Relaxed structures: V2Sn2S7Se

In V2Sn2S7Se, the spins of the V atoms were started parallel, alternating in sign from one plane of V to the next, or absent. Indices refer to the conventional cell of the ordered crystal (Cm). The atoms, the lattice and the sizes of the moments relaxed in each state.

V2Sn2S7Se (Cm), no spin, relaxed in PBE (VASP):
{"group": "Cm", "cell": {"a": 12.347, "b": 7.801, "c": 6.703, "beta": 121.93}, "sites": [["S", "2a", 0.3462, 0.5, 0.6099], ["S", "2a", 0.3957, 0, 0.663], ["S", "2a", 0.3993, 0, 0.1384], ["S", "4b", 0.1259, 0.2809, 0.6354], ["S", "4b", 0.1279, 0.281, 0.1344], ["Se", "2a", 0.3587, 0.5, 0.0747], ["Sn", "4b", 0.3806, 0.2524, 0.3845], ["V", "2a", 0.1138, 0.5, 0.8587], ["V", "2a", 0.1175, 0.5, 0.3467]]}
